Relaxed structures from a DFT study of Cu on Ge's site in GeTe (R3m)

They can include metastable forms and reference structures, such as a clean host or a free molecule. Learned potentials proposed many of the starting structures, and made any amorphous part.

A periodic cell (CuGe24Te25, charge -1), relaxed in DD-RSH-CAM:
50
Lattice="0 0 -10.8076 10.4285 6.0209 -3.6025 0 -12.0418 -3.6025" pbc="T T T"
Ge 8.305 -4.867 -14.511
Ge 10.397 -1.21 -14.508
Te 2.123 -6 -12.964
Te 6.265 -6.017 -12.952
Te 4.177 -2.395 -12.976
Te 8.356 -2.412 -12.98
Te 6.261 1.206 -12.964
Te 0.033 -9.528 -12.946
Te 8.316 4.798 -12.943
Ge 4.163 -7.267 -10.893
Ge 2.085 -3.604 -10.875
Ge 6.293 -3.65 -10.864
Ge 10.411 -3.631 -10.896
Ge 4.168 -0.038 -10.874
Ge 8.329 -0.012 -10.902
Ge 6.263 3.612 -10.906
Ge 10.37 3.599 -10.908
Cu 0.043 0.021 -10.12
Te 2.103 -8.423 -9.352
Te 4.201 -4.829 -9.356
Te 8.367 -4.807 -9.358
Te 6.296 -1.187 -9.361
Te 0.031 -4.783 -9.343
Te 2.197 -1.233 -9.344
Te 4.173 2.405 -9.348
Te 8.352 2.408 -9.349
Ge 6.226 -6.052 -7.257
Ge 2.07 -6.027 -7.291
Ge 4.153 -2.437 -7.303
Ge 8.352 -2.419 -7.273
Ge 2.085 1.199 -7.289
Ge 6.22 1.212 -7.291
Ge 10.416 1.248 -7.262
Ge 8.34 4.811 -7.301
Te 0.018 -7.233 -5.771
Te 4.178 -7.226 -5.759
Te 2.093 -3.605 -5.774
Te 0.011 0.003 -5.769
Te 8.349 0.028 -5.754
Te 6.304 -3.608 -5.741
Te 4.188 0.006 -5.749
Te 6.291 3.628 -5.748
Ge 2.055 -8.419 -3.669
Ge 4.158 -4.829 -3.697
Ge 2.064 -1.217 -3.691
Ge 6.248 -1.221 -3.687
Ge 4.095 2.361 -3.693
Ge 8.304 2.393 -3.654
Te 0.023 -2.398 -2.155
Te 2.052 1.181 -2.141

A periodic cell (CuGe24Te25, net moment 1 μB), relaxed in DD-RSH-CAM:
50
Lattice="0 0 -10.8076 10.4285 6.0209 -3.6025 0 -12.0418 -3.6025" pbc="T T T"
Ge 8.303 -4.861 -14.501
Ge 10.388 -1.215 -14.498
Te 2.129 -6.003 -12.969
Te 4.178 -2.388 -12.979
Te 8.353 -2.399 -12.973
Te 6.266 1.215 -12.963
Te 0.017 -9.508 -12.939
Te 6.271 -6.015 -12.94
Te 8.313 4.796 -12.922
Ge 4.162 -7.274 -10.904
Ge 6.296 -3.653 -10.881
Ge 2.081 -3.628 -10.872
Ge 10.402 -3.637 -10.904
Ge 4.162 -0.047 -10.877
Ge 8.33 -0.014 -10.905
Ge 6.267 3.614 -10.895
Ge 10.373 3.594 -10.898
Cu 0.047 0.024 -10.095
Te 2.113 -8.428 -9.362
Te 4.223 -4.832 -9.373
Te 8.367 -4.792 -9.368
Te 6.298 -1.183 -9.366
Te 0.035 -4.776 -9.335
Te 2.205 -1.257 -9.337
Te 4.173 2.407 -9.347
Te 8.359 2.412 -9.337
Ge 6.227 -6.053 -7.254
Ge 2.059 -6.039 -7.287
Ge 4.145 -2.445 -7.294
Ge 8.33 -2.411 -7.271
Ge 2.072 1.194 -7.292
Ge 6.213 1.216 -7.301
Ge 10.416 1.251 -7.28
Ge 8.345 4.813 -7.299
Te 0.024 -7.235 -5.775
Te 4.188 -7.228 -5.758
Te 2.102 -3.613 -5.768
Te 0.019 0.007 -5.762
Te 4.188 0.018 -5.76
Te 8.358 0.046 -5.771
Te 6.3 3.634 -5.758
Te 6.313 -3.608 -5.733
Ge 2.044 -8.419 -3.672
Ge 4.156 -4.825 -3.7
Ge 2.056 -1.222 -3.699
Ge 6.231 -1.223 -3.685
Ge 4.084 2.354 -3.69
Ge 8.303 2.393 -3.651
Te 0.037 -2.405 -2.163
Te 2.052 1.181 -2.151

A periodic cell (CuGe24Te25, charge -3), relaxed in DD-RSH-CAM:
50
Lattice="0 0 -10.8076 10.4285 6.0209 -3.6025 0 -12.0418 -3.6025" pbc="T T T"
Ge 8.416 -4.783 -14.6
Cu 0.177 -11.938 -14.324
Te 8.479 4.895 -13.114
Te 4.189 -9.621 -12.967
Te 4.176 -2.392 -12.962
Te 8.366 -2.415 -12.965
Te 0.055 -9.583 -12.875
Te 2.116 -5.989 -12.944
Te 6.279 -6.011 -12.943
Te 6.217 1.221 -12.893
Ge 2.062 -10.849 -10.871
Ge 0.016 -7.274 -10.934
Ge 4.202 -7.246 -10.914
Ge 6.309 -3.664 -10.851
Ge 4.256 0.008 -10.94
Ge 8.35 0.026 -10.892
Ge 6.262 3.614 -10.871
Ge 2.084 -3.55 -10.829
Te 2.091 -8.437 -9.321
Te 8.314 -4.854 -9.279
Te 0.02 -4.786 -9.338
Te 4.195 -4.822 -9.349
Te 2.154 -1.18 -9.272
Te 6.302 -1.193 -9.342
Te 8.363 2.424 -9.339
Te 10.423 6.017 -9.3
Te 6.203 -8.457 -9.231
Ge 0.064 -2.361 -7.395
Ge 0.03 -9.689 -7.262
Ge 2.096 -6.027 -7.26
Ge 6.335 -6.018 -7.326
Ge 4.137 -2.372 -7.334
Ge 6.255 1.243 -7.311
Ge 8.31 4.798 -7.275
Ge 8.397 -2.443 -7.228
Ge 10.41 1.277 -7.248
Te 0.015 -7.226 -5.758
Te 2.09 -3.586 -5.763
Te 4.167 -7.269 -5.688
Te 6.295 -3.608 -5.735
Te 4.165 0.008 -5.72
Te 8.352 0.021 -5.746
Te 10.382 3.609 -5.674
Ge 2.134 -8.361 -3.737
Ge 4.195 -4.822 -3.689
Ge 2.053 -1.151 -3.661
Ge 6.256 -1.193 -3.659
Ge 4.109 2.371 -3.68
Ge 8.382 2.473 -3.725
Te 1.857 1.07 -1.891

A periodic cell (CuGe24Te25, charge -1), relaxed in HSE06:
50
Lattice="0 0 -10.8076 10.4285 6.0209 -3.6025 0 -12.0418 -3.6025" pbc="T T T"
Ge 8.306 -4.866 -14.498
Ge 10.399 -1.218 -14.493
Te 0.033 -9.558 -12.97
Te 2.12 -6.006 -12.978
Te 6.266 -6.016 -12.97
Te 4.18 -2.396 -12.989
Te 8.355 -2.412 -12.997
Te 6.263 1.208 -12.977
Te 8.339 4.811 -12.969
Ge 4.164 -7.263 -10.876
Ge 2.084 -3.604 -10.856
Ge 10.41 -3.631 -10.878
Ge 4.167 -0.036 -10.858
Ge 8.33 -0.015 -10.886
Ge 6.264 3.612 -10.891
Ge 10.37 3.599 -10.895
Ge 6.291 -3.65 -10.85
Cu 0.04 0.021 -10.088
Te 2.106 -8.424 -9.368
Te 0.029 -4.791 -9.362
Te 4.2 -4.822 -9.368
Te 8.364 -4.805 -9.377
Te 2.17 -1.218 -9.368
Te 6.291 -1.188 -9.375
Te 4.181 2.411 -9.364
Te 8.354 2.409 -9.367
Ge 2.067 -6.028 -7.275
Ge 4.149 -2.433 -7.289
Ge 8.353 -2.421 -7.255
Ge 2.082 1.199 -7.273
Ge 6.224 1.212 -7.272
Ge 8.339 4.811 -7.281
Ge 6.233 -6.053 -7.24
Ge 10.416 1.246 -7.248
Te 0.017 -7.229 -5.785
Te 4.18 -7.227 -5.772
Te 2.092 -3.605 -5.792
Te 6.297 -3.605 -5.759
Te 0.009 0.002 -5.78
Te 4.188 0.01 -5.767
Te 8.356 0.022 -5.766
Te 6.287 3.627 -5.763
Ge 2.055 -8.422 -3.653
Ge 4.155 -4.826 -3.682
Ge 2.064 -1.217 -3.673
Ge 6.245 -1.222 -3.672
Ge 4.099 2.362 -3.677
Ge 8.306 2.397 -3.638
Te 0.024 -2.401 -2.173
Te 2.058 1.185 -2.162

A periodic cell (CuGe24Te25, charge -1), relaxed in DD-RSH-CAM:
50
Lattice="0 0 -10.8076 10.4285 6.0209 -3.6025 0 -12.0418 -3.6025" pbc="T T T"
Ge 8.304 -4.867 -14.511
Ge 10.399 -1.212 -14.509
Te 2.123 -6.002 -12.96
Te 6.265 -6.017 -12.95
Te 4.179 -2.397 -12.97
Te 8.358 -2.413 -12.979
Te 6.263 1.206 -12.961
Te 0.032 -9.541 -12.944
Te 8.326 4.803 -12.944
Ge 4.164 -7.268 -10.893
Ge 2.083 -3.605 -10.873
Ge 6.293 -3.649 -10.861
Ge 10.411 -3.632 -10.891
Ge 4.166 -0.04 -10.872
Ge 8.331 -0.012 -10.902
Ge 6.265 3.613 -10.908
Ge 10.369 3.598 -10.908
Cu 0.04 0.021 -10.205
Te 2.103 -8.423 -9.35
Te 4.201 -4.826 -9.352
Te 8.367 -4.804 -9.357
Te 6.295 -1.186 -9.357
Te 0.03 -4.785 -9.341
Te 2.184 -1.227 -9.342
Te 4.178 2.409 -9.347
Te 8.353 2.408 -9.347
Ge 6.226 -6.054 -7.257
Ge 2.066 -6.027 -7.29
Ge 4.153 -2.436 -7.304
Ge 8.351 -2.421 -7.272
Ge 2.085 1.2 -7.289
Ge 6.22 1.214 -7.29
Ge 10.418 1.247 -7.26
Ge 8.341 4.812 -7.296
Te 0.017 -7.229 -5.766
Te 4.179 -7.227 -5.756
Te 2.092 -3.602 -5.774
Te 0.012 0.004 -5.763
Te 6.302 -3.607 -5.739
Te 4.188 0.007 -5.748
Te 8.352 0.025 -5.75
Te 6.289 3.628 -5.745
Ge 2.052 -8.42 -3.667
Ge 4.158 -4.827 -3.698
Ge 2.063 -1.215 -3.687
Ge 6.245 -1.224 -3.687
Ge 4.096 2.361 -3.692
Ge 8.302 2.392 -3.655
Te 0.026 -2.399 -2.153
Te 2.054 1.182 -2.138

A periodic cell (CuGe24Te25, charge -1), relaxed in r2SCAN+rVV10:
50
Lattice="0 0 -10.8076 10.4285 6.0209 -3.6025 0 -12.0418 -3.6025" pbc="T T T"
Ge 8.302 -4.866 -14.501
Ge 10.399 -1.222 -14.504
Te 0.036 -9.589 -12.981
Te 2.121 -6.003 -12.975
Te 6.266 -6.015 -12.96
Te 4.182 -2.396 -12.985
Te 8.358 -2.409 -12.989
Te 6.263 1.209 -12.971
Te 8.369 4.831 -12.981
Ge 4.163 -7.266 -10.883
Ge 2.081 -3.601 -10.864
Ge 10.407 -3.631 -10.883
Ge 4.164 -0.039 -10.866
Ge 8.331 -0.013 -10.895
Ge 6.268 3.614 -10.899
Ge 10.369 3.599 -10.897
Ge 6.298 -3.655 -10.848
Cu 0.042 0.021 -10.119
Te 2.107 -8.424 -9.361
Te 0.032 -4.791 -9.358
Te 4.201 -4.82 -9.361
Te 8.381 -4.812 -9.351
Te 2.147 -1.199 -9.377
Te 6.295 -1.185 -9.371
Te 4.183 2.409 -9.363
Te 8.354 2.408 -9.359
Ge 2.067 -6.031 -7.28
Ge 4.145 -2.432 -7.299
Ge 8.351 -2.425 -7.26
Ge 2.081 1.196 -7.275
Ge 6.221 1.21 -7.279
Ge 8.338 4.811 -7.287
Ge 6.228 -6.057 -7.247
Ge 10.413 1.255 -7.248
Te 0.021 -7.227 -5.776
Te 4.182 -7.23 -5.762
Te 2.098 -3.606 -5.783
Te 6.295 -3.607 -5.756
Te 0.01 0.005 -5.771
Te 4.192 0.008 -5.757
Te 8.357 0.024 -5.758
Te 6.29 3.628 -5.755
Ge 2.052 -8.424 -3.66
Ge 4.157 -4.83 -3.688
Ge 2.058 -1.216 -3.677
Ge 6.243 -1.224 -3.681
Ge 4.088 2.356 -3.677
Ge 8.303 2.398 -3.645
Te 0.022 -2.383 -2.15
Te 2.039 1.178 -2.138
